Relaxed structures: Fe3CoNi2

Biaxial strain was applied to Fe3CoNi2 in the (001) plane. Positive strain is tensile. Indices refer to the conventional cell of the ordered crystal (C2/m). On the tetragonal axes of the simpler crystal in which Co and Ni aren't told apart, (001) is of the type {111}. The atoms and the rest of the lattice relaxed, so that the only stress is the imposed one.

Fe3CoNi2 (C2/m), spin-polarized, relaxed in PBE:
{"group": "C2/m", "cell": {"a": 7.861, "b": 3.603, "c": 10.03, "beta": 106.81}, "sites": [["Co", "4i", 0.1695, 0.5, 0.6671], ["Fe", "4i", 0.0028, 0, 0.75], ["Fe", "4i", 0.1657, 0.5, 0.4165], ["Fe", "4i", 0.1683, 0.5, 0.9164], ["Ni", "2a", 0, 0, 0], ["Ni", "2c", 0, 0, 0.5], ["Ni", "4i", 0.1625, 0.5, 0.1643]]}

Fe3CoNi2 (C2/m), +1% biaxial strain in the (001) plane, spin-polarized, relaxed in PBE:
{"group": "C2/m", "cell": {"a": 7.94, "b": 3.638, "c": 9.977, "beta": 107.98}, "sites": [["Co", "4i", 0.1686, 0.5, 0.667], ["Fe", "4i", 0.0011, 0, 0.7498], ["Fe", "4i", 0.1658, 0.5, 0.4169], ["Fe", "4i", 0.1674, 0.5, 0.916], ["Ni", "2a", 0, 0, 0], ["Ni", "2c", 0, 0, 0.5], ["Ni", "4i", 0.1638, 0.5, 0.1646]]}

Fe3CoNi2 (C2/m), +2% biaxial strain in the (001) plane, spin-polarized, relaxed in PBE:
{"group": "C2/m", "cell": {"a": 8.02, "b": 3.674, "c": 9.931, "beta": 109.39}, "sites": [["Co", "4i", 0.1672, 0.5, 0.6668], ["Fe", "4i", 0.0013, 0, 0.2505], ["Fe", "4i", 0.1661, 0.5, 0.4174], ["Fe", "4i", 0.1663, 0.5, 0.9156], ["Ni", "2a", 0, 0, 0], ["Ni", "2c", 0, 0, 0.5], ["Ni", "4i", 0.1656, 0.5, 0.1651]]}

Fe3CoNi2 (C2/m), +3% biaxial strain in the (001) plane, spin-polarized, relaxed in PBE:
{"group": "C2/m", "cell": {"a": 8.101, "b": 3.71, "c": 9.889, "beta": 110.92}, "sites": [["Co", "4i", 0.1659, 0.5, 0.6666], ["Fe", "4i", 0.0038, 0, 0.2508], ["Fe", "4i", 0.1651, 0.5, 0.9151], ["Fe", "4i", 0.1663, 0.5, 0.418], ["Ni", "2a", 0, 0, 0], ["Ni", "2c", 0, 0, 0.5], ["Ni", "4i", 0.1675, 0.5, 0.1657]]}

Fe3CoNi2 (C2/m), +3% biaxial strain in the (001) plane, other dimensions held, spin-polarized, relaxed in PBE:
{"group": "C2/m", "cell": {"a": 8.097, "b": 3.71, "c": 10.056, "beta": 107.29}, "sites": [["Co", "4i", 0.1697, 0.5, 0.667], ["Fe", "4i", 0.0026, 0, 0.7499], ["Fe", "4i", 0.1655, 0.5, 0.4169], ["Fe", "4i", 0.1681, 0.5, 0.9158], ["Ni", "2a", 0, 0, 0], ["Ni", "2c", 0, 0, 0.5], ["Ni", "4i", 0.1624, 0.5, 0.1642]]}
